Relaxed structures: Br2Cl3F3

A uniaxial stress strained Br2Cl3F3 along [010]. Positive strain is tensile. Indices refer to the conventional cell of the ordered crystal (Cm). The atoms and the rest of the lattice relaxed, so that the only stress is the imposed one.

Br2Cl3F3 (Cm), -1.2% uniaxial strain along [010], relaxed in PBE+D3(BJ) (GPAW):
{"group": "Cm", "cell": {"a": 8.553, "b": 6.217, "c": 6.562, "beta": 93.6}, "sites": [["Br", "2a", 0.1871, 0, 0.2262], ["Br", "2a", 0.3168, 0.5, 0.7466], ["Cl", "2a", 0.0777, 0.5, 0.6078], ["Cl", "2a", 0.4053, 0.5, 0.4077], ["Cl", "2a", 0.4167, 0, 0.0903], ["F", "2a", 0.0794, 0, 0.9528], ["F", "2a", 0.2328, 0.5, 0.011], ["F", "2a", 0.2842, 0, 0.4977]]}

Br2Cl3F3 (Cm), -2.4% uniaxial strain along [010], relaxed in PBE+D3(BJ) (GPAW):
{"group": "Cm", "cell": {"a": 8.561, "b": 6.141, "c": 6.564, "beta": 93.57}, "sites": [["Br", "2a", 0.1869, 0, 0.2261], ["Br", "2a", 0.317, 0.5, 0.7467], ["Cl", "2a", 0.0782, 0.5, 0.6081], ["Cl", "2a", 0.4055, 0.5, 0.4079], ["Cl", "2a", 0.4163, 0, 0.0903], ["F", "2a", 0.0794, 0, 0.9526], ["F", "2a", 0.2329, 0.5, 0.0109], ["F", "2a", 0.2837, 0, 0.4974]]}

Br2Cl3F3 (Cm), -3.6% uniaxial strain along [010], relaxed in PBE+D3(BJ) (GPAW):
{"group": "Cm", "cell": {"a": 8.574, "b": 6.066, "c": 6.565, "beta": 93.54}, "sites": [["Br", "2a", 0.1866, 0, 0.2262], ["Br", "2a", 0.3172, 0.5, 0.7469], ["Cl", "2a", 0.079, 0.5, 0.6082], ["Cl", "2a", 0.4058, 0.5, 0.408], ["Cl", "2a", 0.4157, 0, 0.0901], ["F", "2a", 0.0794, 0, 0.9526], ["F", "2a", 0.233, 0.5, 0.0109], ["F", "2a", 0.2833, 0, 0.4971]]}

Br2Cl3F3 (Cm), -3.6% uniaxial strain along [010], other dimensions held, relaxed in PBE+D3(BJ) (GPAW):
{"group": "Cm", "cell": {"a": 8.549, "b": 6.066, "c": 6.558, "beta": 93.63}, "sites": [["Br", "2a", 0.1866, 0, 0.226], ["Br", "2a", 0.3174, 0.5, 0.747], ["Cl", "2a", 0.0783, 0.5, 0.6082], ["Cl", "2a", 0.4054, 0.5, 0.4076], ["Cl", "2a", 0.4165, 0, 0.0907], ["F", "2a", 0.0796, 0, 0.9514], ["F", "2a", 0.2332, 0.5, 0.0113], ["F", "2a", 0.283, 0, 0.4978]]}
